Relaxed structures: Si3N4

In Si3N4, one N atom in 16 (site 2 of 2) was replaced by C, O or Ge. All runs used one cell of 28 atoms, in which the atoms and the lattice relaxed.

C substituting for N (site 2 of 2) in Si3N4 (P63/m), 1 in 16, spin-polarized, relaxed in PBE (VASP):
28
Lattice="0 0 -5.887 3.8242 -6.6388 0 -7.6936 -0.0261 0" pbc="T T T"
Si 1.382 -5.481 -5.153
Si -1.63 -5.123 -5.156
N -0.023 -4.449 -5.172
Si 0.181 -2.715 -5.186
N -1.418 -2 -5.163
N -5.252 -0.215 -5.16
N -4.898 -4.461 -5.147
N 1.417 -6.438 -3.679
N -2.47 -4.679 -3.679
Si -4.068 -3.959 -3.679
N -3.817 -2.233 -3.679
C 1.037 -2.199 -3.679
Si -2.223 -1.545 -3.679
Si -5.184 -1.162 -3.679
Si 1.382 -5.481 -2.206
Si -1.63 -5.123 -2.202
N -4.898 -4.461 -2.212
N -0.023 -4.449 -2.186
Si 0.181 -2.715 -2.173
N -1.418 -2 -2.196
N -5.252 -0.215 -2.199
N 1.426 -6.435 -0.736
N -2.485 -4.673 -0.736
Si -4.083 -3.957 -0.736
N -3.871 -2.227 -0.736
N 1.004 -2.188 -0.736
Si -2.266 -1.538 -0.736
Si -5.274 -1.185 -0.736

O substituting for N (site 2 of 2) in Si3N4 (P63/m), 1 in 16, relaxed in PBE (VASP):
28
Lattice="0 0 -5.873 3.8462 -6.6609 0 -7.6869 0.0032 0" pbc="T T T"
Si 0.177 -2.722 -5.206
Si 1.4 -5.493 -5.139
Si -1.605 -5.128 -5.149
N -4.873 -4.455 -5.135
N 0.003 -4.447 -5.144
N -1.395 -1.979 -5.14
N -5.27 -0.208 -5.136
N 1.421 -6.453 -3.671
N -2.445 -4.676 -3.671
Si -4.042 -3.967 -3.671
N -3.832 -2.229 -3.671
O 1.039 -2.183 -3.671
Si -2.23 -1.533 -3.671
Si -5.184 -1.145 -3.671
Si 1.4 -5.493 -2.203
Si -1.605 -5.128 -2.192
N -4.873 -4.455 -2.207
N 0.003 -4.447 -2.197
N -1.395 -1.979 -2.202
N -5.27 -0.208 -2.205
Si 0.177 -2.722 -2.135
N 1.437 -6.448 -0.734
N -2.462 -4.665 -0.734
Si -4.059 -3.949 -0.734
N -3.846 -2.216 -0.734
N 1.036 -2.183 -0.734
Si -2.24 -1.529 -0.734
Si -5.234 -1.165 -0.734

Ge substituting for N (site 2 of 2) in Si3N4 (P63/m), 1 in 16, spin-polarized, relaxed in PBE (VASP):
28
Lattice="0 0 -5.9086 3.8504 -6.5316 0 -7.8975 -0.1134 0" pbc="T T T"
Si 1.381 -5.472 -5.173
Si -1.636 -5.053 -5.187
N -5.037 -4.598 -5.159
N -0.006 -4.388 -5.185
Si 0.104 -2.641 -5.212
N -1.625 -2.185 -5.22
N -5.167 -0.243 -5.226
N 1.327 -6.444 -3.693
N -2.513 -4.689 -3.693
Si -4.185 -4.094 -3.693
N -3.949 -2.364 -3.693
Si -2.342 -1.683 -3.693
Si -5.148 -1.142 -3.693
Ge 0.465 -0.912 -3.693
Si 1.381 -5.472 -2.213
Si -1.636 -5.053 -2.198
N -5.037 -4.598 -2.226
N -0.006 -4.388 -2.201
Si 0.104 -2.641 -2.174
N -1.625 -2.185 -2.166
N -5.167 -0.243 -2.159
N 1.41 -6.427 -0.739
N -2.563 -4.706 -0.739
Si -4.217 -4.083 -0.739
N -4.067 -2.348 -0.739
N 0.969 -2.071 -0.739
Si -2.461 -1.655 -0.739
Si -5.412 -1.252 -0.739
